Relaxed structures: La2CoGaSb

In La2CoGaSb, every Co atom was replaced by Cu, Ru or Ir. Each began in the structure of La2CoGaSb, and the atoms and the lattice relaxed within its symmetry.

La2CoGaSb (P4/mmm), relaxed in PBEsol:
{"group": "P4/mmm", "cell": {"a": 5.184, "c": 4.575}, "sites": [["Co", "1b", 0, 0, 0.5], ["Ga", "1a", 0, 0, 0], ["La", "2e", 0, 0.5, 0.5], ["Sb", "1c", 0.5, 0.5, 0]]}

La2CoGaSb (P4/mmm), relaxed in r2SCAN+rVV10:
{"group": "P4/mmm", "cell": {"a": 5.248, "c": 4.574}, "sites": [["Co", "1b", 0, 0, 0.5], ["Ga", "1a", 0, 0, 0], ["La", "2e", 0, 0.5, 0.5], ["Sb", "1c", 0.5, 0.5, 0]]}

La2CuGaSb (P4/mmm), unstable to distortion according to a learned potential, relaxed in PBEsol:
{"group": "P4/mmm", "cell": {"a": 5.496, "c": 4.454}, "sites": [["Cu", "1b", 0, 0, 0.5], ["Ga", "1a", 0, 0, 0], ["La", "2e", 0, 0.5, 0.5], ["Sb", "1c", 0.5, 0.5, 0]]}

La2CuGaSb (P4/mmm), unstable to distortion according to a learned potential, relaxed in r2SCAN+rVV10:
{"group": "P4/mmm", "cell": {"a": 5.573, "c": 4.446}, "sites": [["Cu", "1b", 0, 0, 0.5], ["Ga", "1a", 0, 0, 0], ["La", "2e", 0, 0.5, 0.5], ["Sb", "1c", 0.5, 0.5, 0]]}

La2RuGaSb (P4/mmm), unstable to distortion according to a learned potential, relaxed in PBEsol:
{"group": "P4/mmm", "cell": {"a": 5.33, "c": 4.773}, "sites": [["Ga", "1a", 0, 0, 0], ["La", "2e", 0, 0.5, 0.5], ["Ru", "1b", 0, 0, 0.5], ["Sb", "1c", 0.5, 0.5, 0]]}

La2RuGaSb (P4/mmm), unstable to distortion according to a learned potential, relaxed in r2SCAN+rVV10:
{"group": "P4/mmm", "cell": {"a": 5.388, "c": 4.782}, "sites": [["Ga", "1a", 0, 0, 0], ["La", "2e", 0, 0.5, 0.5], ["Ru", "1b", 0, 0, 0.5], ["Sb", "1c", 0.5, 0.5, 0]]}

La2IrGaSb (P4/mmm), unstable to distortion according to a learned potential, relaxed in PBEsol:
{"group": "P4/mmm", "cell": {"a": 5.472, "c": 4.734}, "sites": [["Ga", "1a", 0, 0, 0], ["Ir", "1b", 0, 0, 0.5], ["La", "2e", 0, 0.5, 0.5], ["Sb", "1c", 0.5, 0.5, 0]]}

La2IrGaSb (P4/mmm), unstable to distortion according to a learned potential, relaxed in r2SCAN+rVV10:
{"group": "P4/mmm", "cell": {"a": 5.523, "c": 4.732}, "sites": [["Ga", "1a", 0, 0, 0], ["Ir", "1b", 0, 0, 0.5], ["La", "2e", 0, 0.5, 0.5], ["Sb", "1c", 0.5, 0.5, 0]]}

La2IrGaSb (P4/mmm), held on the lattice of La2CoGaSb, relaxed in r2SCAN:
{"group": "P4/mmm", "cell": {"a": 5.282, "c": 4.586}, "sites": [["Ga", "1a", 0, 0, 0], ["Ir", "1b", 0, 0, 0.5], ["La", "2e", 0, 0.5, 0.5], ["Sb", "1c", 0.5, 0.5, 0]]}

La2IrGaSb (P4/mmm), held on the lattice of La2CoGaSb, relaxed in PBEsol:
{"group": "P4/mmm", "cell": {"a": 5.184, "c": 4.575}, "sites": [["Ga", "1a", 0, 0, 0], ["Ir", "1b", 0, 0, 0.5], ["La", "2e", 0, 0.5, 0.5], ["Sb", "1c", 0.5, 0.5, 0]]}

La2IrGaSb (P4/mmm), held on the lattice of La2CoGaSb, relaxed in r2SCAN+rVV10:
{"group": "P4/mmm", "cell": {"a": 5.248, "c": 4.574}, "sites": [["Ga", "1a", 0, 0, 0], ["Ir", "1b", 0, 0, 0.5], ["La", "2e", 0, 0.5, 0.5], ["Sb", "1c", 0.5, 0.5, 0]]}
